Relaxed structures: BaCl2

In BaCl2, every Cl atom was replaced by F, Br or I. Each began in the structure of BaCl2, and the atoms and the lattice relaxed within its symmetry.

BaCl2 (Fm-3m), relaxed in PBE (Quantum ESPRESSO):
{"group": "Fm-3m", "cell": {"a": 7.392}, "sites": [["Ba", "4a", 0, 0, 0], ["Cl", "8c", 0.25, 0.25, 0.25]]}

BaCl2 (Fm-3m), relaxed in TPSS (VASP):
{"group": "Fm-3m", "cell": {"a": 7.353}, "sites": [["Ba", "4a", 0, 0, 0], ["Cl", "8c", 0.25, 0.25, 0.25]]}

BaF2 (Fm-3m), relaxed in PBE (Quantum ESPRESSO):
{"group": "Fm-3m", "cell": {"a": 6.272}, "sites": [["Ba", "4a", 0, 0, 0], ["F", "8c", 0.25, 0.25, 0.25]]}

BaBr2 (Fm-3m), relaxed in PBE (Quantum ESPRESSO):
{"group": "Fm-3m", "cell": {"a": 7.775}, "sites": [["Ba", "4a", 0, 0, 0], ["Br", "8c", 0.25, 0.25, 0.25]]}

BaI2 (Fm-3m), relaxed in PBE (Quantum ESPRESSO):
{"group": "Fm-3m", "cell": {"a": 8.354}, "sites": [["Ba", "4a", 0, 0, 0], ["I", "8c", 0.25, 0.25, 0.25]]}

BaI2 (Fm-3m), relaxed in PBEsol (VASP):
{"group": "Fm-3m", "cell": {"a": 8.156}, "sites": [["Ba", "4a", 0, 0, 0], ["I", "8c", 0.25, 0.25, 0.25]]}

BaI2 (Fm-3m), relaxed in TPSS (VASP):
{"group": "Fm-3m", "cell": {"a": 8.33}, "sites": [["Ba", "4a", 0, 0, 0], ["I", "8c", 0.25, 0.25, 0.25]]}

BaBr2 (Fm-3m), held on the lattice of BaCl2, relaxed in PBE (Quantum ESPRESSO):
{"group": "Fm-3m", "cell": {"a": 7.392}, "sites": [["Ba", "4a", 0, 0, 0], ["Br", "8c", 0.25, 0.25, 0.25]]}

BaBr2 (Fm-3m), held on the lattice of BaCl2, relaxed in PBEsol (VASP):
{"group": "Fm-3m", "cell": {"a": 7.224}, "sites": [["Ba", "4a", 0, 0, 0], ["Br", "8c", 0.25, 0.25, 0.25]]}
